Relaxed structures: K2CdSe2O6

In K2CdSe2O6, every K atom was replaced by Na, Rb, Cs or Tl. Each began in the structure of K2CdSe2O6, and the atoms and the lattice relaxed within its symmetry.

K2CdSe2O6 (R-3m), relaxed in revTPSS (VASP):
{"group": "R-3m", "cell": {"a": 5.734, "c": 19.192}, "sites": [["Cd", "3a", 0, 0, 0], ["K", "6c", 0, 0, 0.1972], ["O", "18h", 0.0197, 0.5098, 0.2529], ["Se", "6c", 0, 0, 0.3756]]}

Na2CdSe2O6 (R-3m), unstable to distortion according to a learned potential, relaxed in PBE (VASP):
{"group": "R-3m", "cell": {"a": 5.687, "c": 18.26}, "sites": [["Cd", "3a", 0, 0, 0], ["Na", "6c", 0, 0, 0.1853], ["O", "18h", 0.0145, 0.5072, 0.2461], ["Se", "6c", 0, 0, 0.3813]]}

Na2CdSe2O6 (R-3m), unstable to distortion according to a learned potential, relaxed in revTPSS (VASP):
{"group": "R-3m", "cell": {"a": 5.625, "c": 17.949}, "sites": [["Cd", "3a", 0, 0, 0], ["Na", "6c", 0, 0, 0.189], ["O", "18h", 0.0135, 0.5067, 0.2455], ["Se", "6c", 0, 0, 0.381]]}

Rb2CdSe2O6 (R-3m), relaxed in r2SCAN (VASP):
{"group": "R-3m", "cell": {"a": 5.77, "c": 19.716}, "sites": [["Cd", "3a", 0, 0, 0], ["O", "18h", 0.0239, 0.512, 0.2567], ["Rb", "6c", 0, 0, 0.1966], ["Se", "6c", 0, 0, 0.3732]]}

Rb2CdSe2O6 (R-3m), relaxed in PBE (VASP):
{"group": "R-3m", "cell": {"a": 5.857, "c": 20.173}, "sites": [["Cd", "3a", 0, 0, 0], ["O", "18h", 0.0238, 0.5119, 0.2571], ["Rb", "6c", 0, 0, 0.1979], ["Se", "6c", 0, 0, 0.3734]]}

Rb2CdSe2O6 (R-3m), relaxed in revTPSS (VASP):
{"group": "R-3m", "cell": {"a": 5.789, "c": 19.941}, "sites": [["Cd", "3a", 0, 0, 0], ["O", "18h", 0.0225, 0.5112, 0.2569], ["Rb", "6c", 0, 0, 0.198], ["Se", "6c", 0, 0, 0.3729]]}

Cs2CdSe2O6 (R-3m), relaxed in r2SCAN (VASP):
{"group": "R-3m", "cell": {"a": 5.852, "c": 20.949}, "sites": [["Cd", "3a", 0, 0, 0], ["Cs", "6c", 0, 0, 0.1989], ["O", "18h", 0.0276, 0.5138, 0.2625], ["Se", "6c", 0, 0, 0.3695]]}

Cs2CdSe2O6 (R-3m), relaxed in PBE (VASP):
{"group": "R-3m", "cell": {"a": 5.931, "c": 21.43}, "sites": [["Cd", "3a", 0, 0, 0], ["Cs", "6c", 0, 0, 0.201], ["O", "18h", 0.0273, 0.5137, 0.2627], ["Se", "6c", 0, 0, 0.3698]]}

Cs2CdSe2O6 (R-3m), relaxed in revTPSS (VASP):
{"group": "R-3m", "cell": {"a": 5.861, "c": 21.105}, "sites": [["Cd", "3a", 0, 0, 0], ["Cs", "6c", 0, 0, 0.2002], ["O", "18h", 0.0258, 0.5129, 0.2622], ["Se", "6c", 0, 0, 0.3695]]}

Tl2CdSe2O6 (R-3m), relaxed in PBE (VASP):
{"group": "R-3m", "cell": {"a": 5.853, "c": 19.999}, "sites": [["Cd", "3a", 0, 0, 0], ["O", "18h", 0.0234, 0.5117, 0.2574], ["Se", "6c", 0, 0, 0.3728], ["Tl", "6c", 0, 0, 0.196]]}

Tl2CdSe2O6 (R-3m), relaxed in revTPSS (VASP):
{"group": "R-3m", "cell": {"a": 5.775, "c": 19.554}, "sites": [["Cd", "3a", 0, 0, 0], ["O", "18h", 0.0216, 0.5108, 0.2561], ["Se", "6c", 0, 0, 0.3728], ["Tl", "6c", 0, 0, 0.1948]]}

Tl2CdSe2O6 (R-3m), held on the lattice of K2CdSe2O6, relaxed in r2SCAN (VASP):
{"group": "R-3m", "cell": {"a": 5.711, "c": 18.921}, "sites": [["Cd", "3a", 0, 0, 0], ["O", "18h", 0.022, 0.511, 0.2549], ["Se", "6c", 0, 0, 0.3733], ["Tl", "6c", 0, 0, 0.1944]]}

Tl2CdSe2O6 (R-3m), held on the lattice of K2CdSe2O6, relaxed in PBE (VASP):
{"group": "R-3m", "cell": {"a": 5.797, "c": 19.398}, "sites": [["Cd", "3a", 0, 0, 0], ["O", "18h", 0.0218, 0.5109, 0.2556], ["Se", "6c", 0, 0, 0.3733], ["Tl", "6c", 0, 0, 0.1953]]}

Tl2CdSe2O6 (R-3m), held on the lattice of K2CdSe2O6, relaxed in revTPSS (VASP):
{"group": "R-3m", "cell": {"a": 5.734, "c": 19.194}, "sites": [["Cd", "3a", 0, 0, 0], ["O", "18h", 0.0204, 0.5102, 0.2549], ["Se", "6c", 0, 0, 0.3731], ["Tl", "6c", 0, 0, 0.1947]]}
